Relaxed structures: BeCdO2

Hydrostatic pressure was applied to BeCdO2. The atoms and the lattice relaxed at each pressure.

BeCdO2 (I-42d), relaxed in r2SCAN (VASP):
{"group": "I-42d", "cell": {"a": 4.665, "c": 7.679}, "sites": [["Be", "4b", 0, 0, 0.5], ["Cd", "4a", 0, 0, 0], ["O", "8d", 0.1493, 0.75, 0.625]]}

BeCdO2 (I-42d), relaxed in SOGGA (VASP):
{"group": "I-42d", "cell": {"a": 4.636, "c": 7.695}, "sites": [["Be", "4b", 0, 0, 0.5], ["Cd", "4a", 0, 0, 0], ["O", "8d", 0.1501, 0.75, 0.625]]}

BeCdO2 (I-42d), at 1.5 GPa, relaxed in r2SCAN (VASP):
{"group": "I-42d", "cell": {"a": 4.662, "c": 7.611}, "sites": [["Be", "4b", 0, 0, 0.5], ["Cd", "4a", 0, 0, 0], ["O", "8d", 0.1491, 0.75, 0.625]]}

BeCdO2 (I-42d), at 1.5 GPa, relaxed in PBEsol (VASP):
{"group": "I-42d", "cell": {"a": 4.63, "c": 7.684}, "sites": [["Be", "4b", 0, 0, 0.5], ["Cd", "4a", 0, 0, 0], ["O", "8d", 0.1498, 0.75, 0.625]]}

BeCdO2 (I-42d), at 1.5 GPa, relaxed in SOGGA (VASP):
{"group": "I-42d", "cell": {"a": 4.632, "c": 7.628}, "sites": [["Be", "4b", 0, 0, 0.5], ["Cd", "4a", 0, 0, 0], ["O", "8d", 0.1499, 0.75, 0.625]]}

BeCdO2 (I-42d), at 3 GPa, relaxed in r2SCAN (VASP):
{"group": "I-42d", "cell": {"a": 4.659, "c": 7.544}, "sites": [["Be", "4b", 0, 0, 0.5], ["Cd", "4a", 0, 0, 0], ["O", "8d", 0.1489, 0.75, 0.625]]}

BeCdO2 (I-42d), at 3 GPa, relaxed in PBEsol (VASP):
{"group": "I-42d", "cell": {"a": 4.626, "c": 7.618}, "sites": [["Be", "4b", 0, 0, 0.5], ["Cd", "4a", 0, 0, 0], ["O", "8d", 0.1496, 0.75, 0.625]]}

BeCdO2 (I-42d), at 3 GPa, relaxed in SOGGA (VASP):
{"group": "I-42d", "cell": {"a": 4.63, "c": 7.559}, "sites": [["Be", "4b", 0, 0, 0.5], ["Cd", "4a", 0, 0, 0], ["O", "8d", 0.1498, 0.75, 0.625]]}

BeCdO2 (I-42d), at 4.5 GPa, relaxed in r2SCAN (VASP):
{"group": "I-42d", "cell": {"a": 4.657, "c": 7.477}, "sites": [["Be", "4b", 0, 0, 0.5], ["Cd", "4a", 0, 0, 0], ["O", "8d", 0.1487, 0.75, 0.625]]}

BeCdO2 (I-42d), at 4.5 GPa, relaxed in PBEsol (VASP):
{"group": "I-42d", "cell": {"a": 4.624, "c": 7.553}, "sites": [["Be", "4b", 0, 0, 0.5], ["Cd", "4a", 0, 0, 0], ["O", "8d", 0.1494, 0.75, 0.625]]}

BeCdO2 (I-42d), at 4.5 GPa, relaxed in SOGGA (VASP):
{"group": "I-42d", "cell": {"a": 4.628, "c": 7.49}, "sites": [["Be", "4b", 0, 0, 0.5], ["Cd", "4a", 0, 0, 0], ["O", "8d", 0.1496, 0.75, 0.625]]}

BeCdO2 (I-42d), at 6 GPa, relaxed in r2SCAN (VASP):
{"group": "I-42d", "cell": {"a": 4.656, "c": 7.408}, "sites": [["Be", "4b", 0, 0, 0.5], ["Cd", "4a", 0, 0, 0], ["O", "8d", 0.1486, 0.75, 0.625]]}

BeCdO2 (I-42d), at 6 GPa, relaxed in PBEsol (VASP):
{"group": "I-42d", "cell": {"a": 4.622, "c": 7.487}, "sites": [["Be", "4b", 0, 0, 0.5], ["Cd", "4a", 0, 0, 0], ["O", "8d", 0.1493, 0.75, 0.625]]}

BeCdO2 (I-42d), at 6 GPa, relaxed in SOGGA (VASP):
{"group": "I-42d", "cell": {"a": 4.628, "c": 7.419}, "sites": [["Be", "4b", 0, 0, 0.5], ["Cd", "4a", 0, 0, 0], ["O", "8d", 0.1495, 0.75, 0.625]]}
